Relaxed structures: Ca4PCl5

A uniaxial stress strained Ca4PCl5 along [100]. Positive strain is tensile. Indices refer to the conventional cell of the ordered crystal (C2/m). The atoms and the rest of the lattice relaxed, so that the only stress is the imposed one.

Ca4PCl5 (C2/m), relaxed in r2SCAN (our DFT code):
{"group": "C2/m", "cell": {"a": 17.496, "b": 4.102, "c": 7.983, "beta": 106.28}, "sites": [["Ca", "4i", 0.0012, 0.5, 0.2428], ["Ca", "4i", 0.1668, 0, 0.1159], ["Cl", "2c", 0, 0, 0.5], ["Cl", "4i", 0.1674, 0.5, 0.3412], ["Cl", "4i", 0.1696, 0.5, 0.8692], ["P", "2a", 0, 0, 0]]}

Ca4PCl5 (C2/m), relaxed in WC (SIESTA):
{"group": "C2/m", "cell": {"a": 17.408, "b": 4.065, "c": 7.959, "beta": 106.26}, "sites": [["Ca", "4i", 0.0011, 0.5, 0.2424], ["Ca", "4i", 0.1664, 0, 0.1157], ["Cl", "2c", 0, 0, 0.5], ["Cl", "4i", 0.1666, 0.5, 0.341], ["Cl", "4i", 0.1695, 0.5, 0.8717], ["P", "2a", 0, 0, 0]]}

Ca4PCl5 (C2/m), -2% uniaxial strain along [100], relaxed in r2SCAN (our DFT code):
{"group": "C2/m", "cell": {"a": 17.145, "b": 4.116, "c": 7.987, "beta": 105.48}, "sites": [["Ca", "4i", 0.0003, 0.5, 0.2427], ["Ca", "4i", 0.1674, 0, 0.1178], ["Cl", "2c", 0, 0, 0.5], ["Cl", "4i", 0.1684, 0.5, 0.3419], ["Cl", "4i", 0.1697, 0.5, 0.87], ["P", "2a", 0, 0, 0]]}

Ca4PCl5 (C2/m), -2% uniaxial strain along [100], relaxed in PBEsol (our DFT code):
{"group": "C2/m", "cell": {"a": 16.988, "b": 4.071, "c": 7.922, "beta": 105.27}, "sites": [["Ca", "4i", 0.0002, 0.5, 0.7572], ["Ca", "4i", 0.1672, 0, 0.118], ["Cl", "2c", 0, 0, 0.5], ["Cl", "4i", 0.1675, 0.5, 0.3419], ["Cl", "4i", 0.1698, 0.5, 0.8718], ["P", "2a", 0, 0, 0]]}

Ca4PCl5 (C2/m), -2% uniaxial strain along [100], relaxed in WC (SIESTA):
{"group": "C2/m", "cell": {"a": 17.059, "b": 4.078, "c": 7.96, "beta": 105.3}, "sites": [["Ca", "4i", 0.0001, 0.5, 0.7579], ["Ca", "4i", 0.1669, 0, 0.1178], ["Cl", "2c", 0, 0, 0.5], ["Cl", "4i", 0.1672, 0.5, 0.3418], ["Cl", "4i", 0.1699, 0.5, 0.873], ["P", "2a", 0, 0, 0]]}

Ca4PCl5 (C2/m), -1% uniaxial strain along [100], relaxed in r2SCAN (our DFT code):
{"group": "C2/m", "cell": {"a": 17.321, "b": 4.109, "c": 7.986, "beta": 105.88}, "sites": [["Ca", "4i", 0.0007, 0.5, 0.2427], ["Ca", "4i", 0.1671, 0, 0.1167], ["Cl", "2c", 0, 0, 0.5], ["Cl", "4i", 0.1678, 0.5, 0.3414], ["Cl", "4i", 0.1697, 0.5, 0.8695], ["P", "2a", 0, 0, 0]]}

Ca4PCl5 (C2/m), -1% uniaxial strain along [100], relaxed in PBEsol (our DFT code):
{"group": "C2/m", "cell": {"a": 17.162, "b": 4.064, "c": 7.921, "beta": 105.79}, "sites": [["Ca", "4i", 0.0004, 0.5, 0.2429], ["Ca", "4i", 0.167, 0, 0.1169], ["Cl", "2c", 0, 0, 0.5], ["Cl", "4i", 0.1672, 0.5, 0.3415], ["Cl", "4i", 0.1696, 0.5, 0.8711], ["P", "2a", 0, 0, 0]]}

Ca4PCl5 (C2/m), -1% uniaxial strain along [100], relaxed in WC (SIESTA):
{"group": "C2/m", "cell": {"a": 17.234, "b": 4.071, "c": 7.959, "beta": 105.81}, "sites": [["Ca", "4i", 0.0005, 0.5, 0.2422], ["Ca", "4i", 0.1667, 0, 0.1168], ["Cl", "2c", 0, 0, 0.5], ["Cl", "4i", 0.1669, 0.5, 0.3415], ["Cl", "4i", 0.1697, 0.5, 0.8723], ["P", "2a", 0, 0, 0]]}

Ca4PCl5 (C2/m), +1% uniaxial strain along [100], relaxed in r2SCAN (our DFT code):
{"group": "C2/m", "cell": {"a": 17.671, "b": 4.097, "c": 7.98, "beta": 106.64}, "sites": [["Ca", "4i", 0.0017, 0.5, 0.243], ["Ca", "4i", 0.1665, 0, 0.115], ["Cl", "2c", 0, 0, 0.5], ["Cl", "4i", 0.1669, 0.5, 0.341], ["Cl", "4i", 0.1695, 0.5, 0.8691], ["P", "2a", 0, 0, 0]]}

Ca4PCl5 (C2/m), +1% uniaxial strain along [100], relaxed in PBEsol (our DFT code):
{"group": "C2/m", "cell": {"a": 17.509, "b": 4.052, "c": 7.917, "beta": 106.57}, "sites": [["Ca", "4i", 0.0014, 0.5, 0.2432], ["Ca", "4i", 0.1664, 0, 0.1149], ["Cl", "2c", 0, 0, 0.5], ["Cl", "4i", 0.1662, 0.5, 0.3407], ["Cl", "4i", 0.1694, 0.5, 0.8704], ["P", "2a", 0, 0, 0]]}

Ca4PCl5 (C2/m), +1% uniaxial strain along [100], relaxed in WC (SIESTA):
{"group": "C2/m", "cell": {"a": 17.582, "b": 4.059, "c": 7.958, "beta": 106.55}, "sites": [["Ca", "4i", 0.0014, 0.5, 0.2424], ["Ca", "4i", 0.1659, 0, 0.1148], ["Cl", "2c", 0, 0, 0.5], ["Cl", "4i", 0.1659, 0.5, 0.3406], ["Cl", "4i", 0.1694, 0.5, 0.8716], ["P", "2a", 0, 0, 0]]}

Ca4PCl5 (C2/m), +2% uniaxial strain along [100], relaxed in r2SCAN (our DFT code):
{"group": "C2/m", "cell": {"a": 17.846, "b": 4.091, "c": 7.977, "beta": 106.98}, "sites": [["Ca", "4i", 0.0022, 0.5, 0.2432], ["Ca", "4i", 0.1661, 0, 0.1142], ["Cl", "2c", 0, 0, 0.5], ["Cl", "4i", 0.1664, 0.5, 0.3408], ["Cl", "4i", 0.1693, 0.5, 0.8691], ["P", "2a", 0, 0, 0]]}

Ca4PCl5 (C2/m), +2% uniaxial strain along [100], relaxed in PBEsol (our DFT code):
{"group": "C2/m", "cell": {"a": 17.683, "b": 4.047, "c": 7.915, "beta": 106.93}, "sites": [["Ca", "4i", 0.0019, 0.5, 0.2434], ["Ca", "4i", 0.1659, 0, 0.114], ["Cl", "2c", 0, 0, 0.5], ["Cl", "4i", 0.1657, 0.5, 0.3404], ["Cl", "4i", 0.1692, 0.5, 0.8703], ["P", "2a", 0, 0, 0]]}

Ca4PCl5 (C2/m), +2% uniaxial strain along [100], relaxed in WC (SIESTA):
{"group": "C2/m", "cell": {"a": 17.756, "b": 4.054, "c": 7.955, "beta": 106.9}, "sites": [["Ca", "4i", 0.0019, 0.5, 0.2426], ["Ca", "4i", 0.1655, 0, 0.1139], ["Cl", "2c", 0, 0, 0.5], ["Cl", "4i", 0.1653, 0.5, 0.3403], ["Cl", "4i", 0.1692, 0.5, 0.8715], ["P", "2a", 0, 0, 0]]}

Ca4PCl5 (C2/m), +2% uniaxial strain along [100], other dimensions held, relaxed in r2SCAN (our DFT code):
{"group": "C2/m", "cell": {"a": 17.845, "b": 4.102, "c": 7.995, "beta": 106.6}, "sites": [["Ca", "4i", 0.0016, 0.5, 0.2425], ["Ca", "4i", 0.1657, 0, 0.1133], ["Cl", "2c", 0, 0, 0.5], ["Cl", "4i", 0.1656, 0.5, 0.3387], ["Cl", "4i", 0.1696, 0.5, 0.8695], ["P", "2a", 0, 0, 0]]}

Ca4PCl5 (C2/m), +2% uniaxial strain along [100], other dimensions held, relaxed in PBEsol (our DFT code):
{"group": "C2/m", "cell": {"a": 17.683, "b": 4.058, "c": 7.931, "beta": 106.49}, "sites": [["Ca", "4i", 0.0013, 0.5, 0.2427], ["Ca", "4i", 0.1655, 0, 0.1131], ["Cl", "2c", 0, 0, 0.5], ["Cl", "4i", 0.1648, 0.5, 0.3383], ["Cl", "4i", 0.1696, 0.5, 0.8707], ["P", "2a", 0, 0, 0]]}

Ca4PCl5 (C2/m), +2% uniaxial strain along [100], other dimensions held, relaxed in WC (SIESTA):
{"group": "C2/m", "cell": {"a": 17.756, "b": 4.065, "c": 7.972, "beta": 106.54}, "sites": [["Ca", "4i", 0.0014, 0.5, 0.242], ["Ca", "4i", 0.1651, 0, 0.1131], ["Cl", "2c", 0, 0, 0.5], ["Cl", "4i", 0.1645, 0.5, 0.3383], ["Cl", "4i", 0.1695, 0.5, 0.872], ["P", "2a", 0, 0, 0]]}
